Relaxed structures: ZrNi2Zn3

In ZrNi2Zn3, every Zn atom was replaced by Cu, Ag, Cd or Hg. Each began in the structure of ZrNi2Zn3, and the atoms and the lattice relaxed within its symmetry.

ZrNi2Zn3 (P6/mmm), relaxed in N12 (VASP):
{"group": "P6/mmm", "cell": {"a": 4.886, "c": 4.047}, "sites": [["Ni", "2c", "1/3", "2/3", 0], ["Zn", "3g", 0, 0.5, 0.5], ["Zr", "1a", 0, 0, 0]]}

ZrNi2Zn3 (P6/mmm), relaxed in HSE06 (our DFT code):
{"group": "P6/mmm", "cell": {"a": 4.9, "c": 4.103}, "sites": [["Ni", "2c", "1/3", "2/3", 0], ["Zn", "3g", 0, 0.5, 0.5], ["Zr", "1a", 0, 0, 0]]}

ZrNi2Zn3 (P6/mmm), relaxed in HSE03 (our DFT code):
{"group": "P6/mmm", "cell": {"a": 4.906, "c": 4.102}, "sites": [["Ni", "2c", "1/3", "2/3", 0], ["Zn", "3g", 0, 0.5, 0.5], ["Zr", "1a", 0, 0, 0]]}

ZrNi2Cu3 (P6/mmm), relaxed in HSE06 (our DFT code):
{"group": "P6/mmm", "cell": {"a": 4.746, "c": 4.092}, "sites": [["Cu", "3g", 0, 0.5, 0.5], ["Ni", "2c", "1/3", "2/3", 0], ["Zr", "1a", 0, 0, 0]]}

ZrNi2Cu3 (P6/mmm), relaxed in HSE03 (our DFT code):
{"group": "P6/mmm", "cell": {"a": 4.748, "c": 4.095}, "sites": [["Cu", "3g", 0, 0.5, 0.5], ["Ni", "2c", "1/3", "2/3", 0], ["Zr", "1a", 0, 0, 0]]}

ZrNi2Ag3 (P6/mmm), unstable to distortion according to a learned potential, relaxed in PBEsol (our DFT code):
{"group": "P6/mmm", "cell": {"a": 5.128, "c": 4.264}, "sites": [["Ag", "3g", 0, 0.5, 0.5], ["Ni", "2c", "1/3", "2/3", 0], ["Zr", "1a", 0, 0, 0]]}

ZrNi2Ag3 (P6/mmm), unstable to distortion according to a learned potential, relaxed in LDA (VASP):
{"group": "P6/mmm", "cell": {"a": 5.083, "c": 4.211}, "sites": [["Ag", "3g", 0, 0.5, 0.5], ["Ni", "2c", "1/3", "2/3", 0], ["Zr", "1a", 0, 0, 0]]}

ZrNi2Ag3 (P6/mmm), unstable to distortion according to a learned potential, relaxed in r2SCAN+rVV10 (our DFT code):
{"group": "P6/mmm", "cell": {"a": 5.139, "c": 4.283}, "sites": [["Ag", "3g", 0, 0.5, 0.5], ["Ni", "2c", "1/3", "2/3", 0], ["Zr", "1a", 0, 0, 0]]}

ZrNi2Ag3 (P6/mmm), unstable to distortion according to a learned potential, relaxed in HSE06 (our DFT code):
{"group": "P6/mmm", "cell": {"a": 5.165, "c": 4.337}, "sites": [["Ag", "3g", 0, 0.5, 0.5], ["Ni", "2c", "1/3", "2/3", 0], ["Zr", "1a", 0, 0, 0]]}

ZrNi2Ag3 (P6/mmm), unstable to distortion according to a learned potential, relaxed in HSE03 (our DFT code):
{"group": "P6/mmm", "cell": {"a": 5.169, "c": 4.34}, "sites": [["Ag", "3g", 0, 0.5, 0.5], ["Ni", "2c", "1/3", "2/3", 0], ["Zr", "1a", 0, 0, 0]]}

ZrNi2Cd3 (P6/mmm), unstable to distortion according to a learned potential, relaxed in LDA (VASP):
{"group": "P6/mmm", "cell": {"a": 5.273, "c": 4.22}, "sites": [["Cd", "3g", 0, 0.5, 0.5], ["Ni", "2c", "1/3", "2/3", 0], ["Zr", "1a", 0, 0, 0]]}

ZrNi2Cd3 (P6/mmm), unstable to distortion according to a learned potential, relaxed in r2SCAN+rVV10 (our DFT code):
{"group": "P6/mmm", "cell": {"a": 5.32, "c": 4.273}, "sites": [["Cd", "3g", 0, 0.5, 0.5], ["Ni", "2c", "1/3", "2/3", 0], ["Zr", "1a", 0, 0, 0]]}

ZrNi2Cd3 (P6/mmm), unstable to distortion according to a learned potential, relaxed in HSE06 (our DFT code):
{"group": "P6/mmm", "cell": {"a": 5.381, "c": 4.27}, "sites": [["Cd", "3g", 0, 0.5, 0.5], ["Ni", "2c", "1/3", "2/3", 0], ["Zr", "1a", 0, 0, 0]]}

ZrNi2Cd3 (P6/mmm), unstable to distortion according to a learned potential, relaxed in HSE03 (our DFT code):
{"group": "P6/mmm", "cell": {"a": 5.387, "c": 4.272}, "sites": [["Cd", "3g", 0, 0.5, 0.5], ["Ni", "2c", "1/3", "2/3", 0], ["Zr", "1a", 0, 0, 0]]}

ZrNi2Hg3 (P6/mmm), unstable to distortion according to a learned potential, relaxed in PBEsol (our DFT code):
{"group": "P6/mmm", "cell": {"a": 5.466, "c": 4.168}, "sites": [["Hg", "3g", 0, 0.5, 0.5], ["Ni", "2c", "1/3", "2/3", 0], ["Zr", "1a", 0, 0, 0]]}

ZrNi2Hg3 (P6/mmm), unstable to distortion according to a learned potential, relaxed in N12 (VASP):
{"group": "P6/mmm", "cell": {"a": 5.525, "c": 4.174}, "sites": [["Hg", "3g", 0, 0.5, 0.5], ["Ni", "2c", "1/3", "2/3", 0], ["Zr", "1a", 0, 0, 0]]}

ZrNi2Hg3 (P6/mmm), unstable to distortion according to a learned potential, relaxed in LDA (VASP):
{"group": "P6/mmm", "cell": {"a": 5.455, "c": 4.122}, "sites": [["Hg", "3g", 0, 0.5, 0.5], ["Ni", "2c", "1/3", "2/3", 0], ["Zr", "1a", 0, 0, 0]]}

ZrNi2Hg3 (P6/mmm), unstable to distortion according to a learned potential, relaxed in r2SCAN+rVV10 (our DFT code):
{"group": "P6/mmm", "cell": {"a": 5.482, "c": 4.169}, "sites": [["Hg", "3g", 0, 0.5, 0.5], ["Ni", "2c", "1/3", "2/3", 0], ["Zr", "1a", 0, 0, 0]]}

ZrNi2Hg3 (P6/mmm), unstable to distortion according to a learned potential, relaxed in HSE06 (our DFT code):
{"group": "P6/mmm", "cell": {"a": 5.504, "c": 4.2}, "sites": [["Hg", "3g", 0, 0.5, 0.5], ["Ni", "2c", "1/3", "2/3", 0], ["Zr", "1a", 0, 0, 0]]}

ZrNi2Hg3 (P6/mmm), unstable to distortion according to a learned potential, relaxed in HSE03 (our DFT code):
{"group": "P6/mmm", "cell": {"a": 5.51, "c": 4.205}, "sites": [["Hg", "3g", 0, 0.5, 0.5], ["Ni", "2c", "1/3", "2/3", 0], ["Zr", "1a", 0, 0, 0]]}

ZrNi2Ag3 (P6/mmm), held on the lattice of ZrNi2Zn3, spin-polarized, relaxed in r2SCAN (our DFT code):
{"group": "P6/mmm", "cell": {"a": 4.88, "c": 4.067}, "sites": [["Ag", "3g", 0, 0.5, 0.5], ["Ni", "2c", "1/3", "2/3", 0], ["Zr", "1a", 0, 0, 0]]}

ZrNi2Ag3 (P6/mmm), held on the lattice of ZrNi2Zn3, spin-polarized, relaxed in PBEsol (our DFT code):
{"group": "P6/mmm", "cell": {"a": 4.854, "c": 4.054}, "sites": [["Ag", "3g", 0, 0.5, 0.5], ["Ni", "2c", "1/3", "2/3", 0], ["Zr", "1a", 0, 0, 0]]}

ZrNi2Ag3 (P6/mmm), held on the lattice of ZrNi2Zn3, spin-polarized, relaxed in LDA (VASP):
{"group": "P6/mmm", "cell": {"a": 4.809, "c": 4.017}, "sites": [["Ag", "3g", 0, 0.5, 0.5], ["Ni", "2c", "1/3", "2/3", 0], ["Zr", "1a", 0, 0, 0]]}

ZrNi2Ag3 (P6/mmm), held on the lattice of ZrNi2Zn3, spin-polarized, relaxed in r2SCAN+rVV10 (our DFT code):
{"group": "P6/mmm", "cell": {"a": 4.863, "c": 4.053}, "sites": [["Ag", "3g", 0, 0.5, 0.5], ["Ni", "2c", "1/3", "2/3", 0], ["Zr", "1a", 0, 0, 0]]}
